Computed properties of Ba4Pd (Pm-3m)

Ba4Pd was modelled from Ba4Ni (Pm-3m) by replacing Ni by Pd.

Method
Structure relaxed by r2SCAN in our DFT code. Relaxed separately: the hybrid HSE06 (our DFT code) and PBEsol (our DFT code).

Computing times, on virtual CPUs of a shared AMD EPYC server
Method | k-points | One run
r2SCAN (our DFT code) | 6×6×6 | 50 s on 1 CPU
PBEsol (our DFT code) | 6×6×6 | 38 s on 1 CPU
r2SCAN+rVV10 (VASP) | 6×6×6 | not given
MS-B86bl (VASP) | 6×6×6 | not given
HISS (our DFT code) | 5×5×5 | 41 s on 4 CPUs
HSE06 (our DFT code) | 5×5×5 | 41 s on 4 CPUs
One run is the wall time to compute the 5-atom cell from scratch, at fixed geometry with those k-points, plus any analysis of its bands, orbitals and charges, which differs between methods.

HSE06 tends to make a metal's bands too wide and its moments too large, so a GGA is often nearer to measurement. The density of states is a broadened average over interpolated bands, and can be 20% or more from the value at the Fermi level itself.

Properties
Formation energy (eV/atom): r2SCAN gives −0.254, HSE06 gives −0.305, PBEsol gives −0.221
Volume per atom (Å³): r2SCAN gives 53.37, HSE06 gives 54.51, PBEsol gives 49.35
Bulk modulus (GPa): r2SCAN gives 15, HSE06 gives 14, PBEsol gives 16
Density of states at E_F (states/eV per atom): r2SCAN gives 0.80, HSE06 gives 0.71, PBEsol gives 0.86
Shear modulus (GPa): r2SCAN gives 8, HSE06 gives 8, PBEsol gives 10
Debye temperature from elasticity (K): r2SCAN gives 125, HSE06 gives 124, PBEsol gives 133

It has no band gap in r2SCAN, and the states at the Fermi level are mainly Ba s and Ba d. It has none in HISS or HSE06 either. Local-orbital LDA in the program SIESTA disagrees on the volume per atom, giving 44.10 Å³.

Stability
At 0 K, PBEsol finds no imaginary vibration at the zone centre.

Structure
The crystal is cubic (Pm-3m). Its primitive cell in JSON:
{"lattice_angstrom": [[6.4379, 0.0, 0.0], [0.0, 6.4379, 0.0], [0.0, 0.0, 6.4379]], "species": ["Pd", "Ba", "Ba", "Ba", "Ba"], "fractional": [[0.5, 0.5, 0.5], [0.0, 0.0, 0.0], [0.0, 0.5, 0.5], [0.5, 0.0, 0.5], [0.5, 0.5, 0.0]]}